Crystal record: Eu2HFCl2 (P21/m)

This crystal was modelled from EuFCl (P4/nmm) by making a 2 + 2 superlattice of F and H (100) planes.

We optimised the atoms and lattice with plane-wave PBEsol in VASP, keeping the symmetry. We then ran the hybrid HSE06 (VASP) on the result. For comparison we relaxed it with the machine-learned potential SevenNet-0.

Computing times, on virtual CPUs of a shared Intel Xeon server
Method | k-points | One run
PBEsol (VASP) | 7×4×4 | 6.6 min on 16 CPUs
r2SCAN (VASP) | 7×4×4 | 14 min on 16 CPUs
HSE06 (VASP) | 4×2×2 | 21 min on 16 CPUs
HSEsol (VASP) | 4×2×2 | 23 min on 16 CPUs
SevenNet-0 | n/a | under 1 s on 1 CPU
One run is the wall time to compute the 12-atom cell from scratch, at fixed geometry with those k-points, plus any analysis of its bands, orbitals and charges, which differs between methods.

PBEsol: Without U the 4f levels lie too near the Fermi level. HSE06: An open 4f shell can settle in one of several states. The spins were started parallel, and another order may lie lower.

data_Eu2HFCl2
_symmetry_space_group_name_H-M 'P21/m'
_symmetry_Int_Tables_number 11
_cell_length_a 6.836
_cell_length_b 3.97
_cell_length_c 7.94
_cell_angle_alpha 90
_cell_angle_beta 90.12
_cell_angle_gamma 90
loop_
_atom_site_label
_atom_site_fract_x
_atom_site_fract_y
_atom_site_fract_z
H1 0.0008 0.25 0.121
F1 0.0006 0.75 0.3744
Cl1 0.353 0.75 0.1218
Cl2 0.6451 0.25 0.3727
Eu1 0.2019 0.25 0.8776
Eu2 0.2085 0.25 0.37

Property | Method and value
Band gap (eV) | PBEsol gives 0.55, HSE06 gives 2.54
Formation energy (eV/atom) | PBEsol gives −2.389, SevenNet-0 gives −2.356
Spin moment per atom (μB) | PBEsol gives 2.33, HSE06 gives 2.33
Volume per atom (Å³) | PBEsol gives 17.95, SevenNet-0 gives 19.44
Bulk modulus (GPa) | SevenNet-0 gives 44

In PBEsol the valence edge is mainly Eu f; the conduction edge is mainly Eu f and Eu d.

At 0 K, SevenNet-0 finds no imaginary vibration in a supercell of 24 atoms.